Relaxed structures: Mg3Zn5O8

The Mg and Zn atoms of Mg3Zn5O8 were arranged in different patterns on the sites that they share. All patterns used one cell of 16 atoms with 8 of these sites, and the atoms and the lattice relaxed.

Mg3Zn5O8 (C2), relaxed in PBE (VASP):
{"group": "C2", "cell": {"a": 7.914, "b": 7.928, "c": 6.564, "beta": 90.01}, "sites": [["Mg", "2a", 0, 0.3235, 0], ["Mg", "4c", 0.1767, 0.0006, 0.2515], ["O", "4c", 0.0016, 0.818, 0.2499], ["O", "4c", 0.0018, 0.1829, 0.247], ["O", "4c", 0.1832, 0.4977, 0.9958], ["O", "4c", 0.1836, 0.4992, 0.5011], ["Zn", "2a", 0, 0.68, 0], ["Zn", "2b", 0, 0.3175, 0.5], ["Zn", "2b", 0, 0.6794, 0.5], ["Zn", "4c", 0.1829, 0.0014, 0.7516]]}

Mg3Zn5O8 (Pm), relaxed in PBE (VASP):
{"group": "Pm", "cell": {"a": 5.582, "b": 6.58, "c": 5.605, "beta": 90.09}, "sites": [["Mg", "1b", 0.3241, 0.5, 0.6776], ["Mg", "2c", 0.1814, 0.2499, 0.1813], ["O", "1a", 0.3149, 0, 0.319], ["O", "1a", 0.6851, 0, 0.6843], ["O", "1b", 0.3134, 0.5, 0.321], ["O", "1b", 0.6833, 0.5, 0.685], ["O", "2c", 0.189, 0.253, 0.8231], ["O", "2c", 0.8212, 0.2501, 0.1857], ["Zn", "1a", 0.3168, 0, 0.6827], ["Zn", "1a", 0.6784, 0, 0.3191], ["Zn", "1b", 0.6784, 0.5, 0.3181], ["Zn", "2c", 0.8231, 0.25, 0.8195]]}

Mg3Zn5O8 (Cm), relaxed in PBE (VASP):
{"group": "Cm", "cell": {"a": 7.913, "b": 7.937, "c": 6.561, "beta": 90.01}, "sites": [["Mg", "2a", 0.3247, 0, 0.0021], ["Mg", "4b", 0.0023, 0.1785, 0.7496], ["O", "2a", 0.1826, 0, 0.7551], ["O", "2a", 0.1843, 0, 0.2492], ["O", "2a", 0.3193, 0.5, 0.2489], ["O", "2a", 0.3215, 0.5, 0.7492], ["O", "4b", 0.0008, 0.3169, 0.5021], ["O", "4b", 0.4991, 0.1826, 0.997], ["Zn", "2a", 0.1813, 0.5, 0.4992], ["Zn", "2a", 0.1818, 0.5, 0.9987], ["Zn", "2a", 0.3187, 0, 0.5023], ["Zn", "4b", 0.0026, 0.1826, 0.2495]]}

Mg3Zn5O8 (Amm2), relaxed in PBE (VASP):
{"group": "Amm2", "cell": {"a": 6.588, "b": 7.91, "c": 7.903}, "sites": [["Mg", "2a", 0, 0, 0.8214], ["Mg", "2b", 0.5, 0, 0.1806], ["Mg", "2b", 0.5, 0, 0.8199], ["O", "4c", 0.2499, 0, 0.6864], ["O", "4c", 0.2522, 0, 0.3177], ["O", "4d", 0, 0.1817, 0.9991], ["O", "4e", 0.5, 0.1801, 0.0008], ["Zn", "2a", 0, 0, 0.185], ["Zn", "8f", 0.2501, 0.1802, 0.5028]]}
